Relaxed structures: ScAlN2

In ScAlN2, every Al atom was replaced by Y or In. Each began in the structure of ScAlN2, and the atoms and the lattice relaxed within its symmetry.

ScAlN2 (P2/m), relaxed in LDA (GPAW):
{"group": "P2/m", "cell": {"a": 5.187, "b": 3.001, "c": 7.353, "beta": 90.5}, "sites": [["Al", "1e", 0.5, 0.5, 0], ["Al", "2m", 0.3342, 0, 0.3305], ["N", "1c", 0, 0, 0.5], ["N", "1h", 0.5, 0.5, 0.5], ["N", "2m", 0.3514, 0, 0.8391], ["N", "2n", 0.1849, 0.5, 0.1718], ["Sc", "1a", 0, 0, 0], ["Sc", "2n", 0.1731, 0.5, 0.6668]]}

ScInN2 (P2/m), relaxed in r2SCAN (VASP):
{"group": "P2/m", "cell": {"a": 5.588, "b": 3.257, "c": 7.971, "beta": 90.64}, "sites": [["In", "1e", 0.5, 0.5, 0], ["In", "2m", 0.3302, 0, 0.3326], ["N", "1c", 0, 0, 0.5], ["N", "1h", 0.5, 0.5, 0.5], ["N", "2m", 0.3232, 0, 0.8298], ["N", "2n", 0.156, 0.5, 0.1634], ["Sc", "1a", 0, 0, 0], ["Sc", "2n", 0.1684, 0.5, 0.6659]]}

ScInN2 (P2/m), relaxed in LDA (GPAW):
{"group": "P2/m", "cell": {"a": 5.486, "b": 3.206, "c": 7.846, "beta": 90.84}, "sites": [["In", "1e", 0.5, 0.5, 0], ["In", "2m", 0.3291, 0, 0.3328], ["N", "1c", 0, 0, 0.5], ["N", "1h", 0.5, 0.5, 0.5], ["N", "2m", 0.3216, 0, 0.8294], ["N", "2n", 0.1542, 0.5, 0.1629], ["Sc", "1a", 0, 0, 0], ["Sc", "2n", 0.1687, 0.5, 0.6661]]}
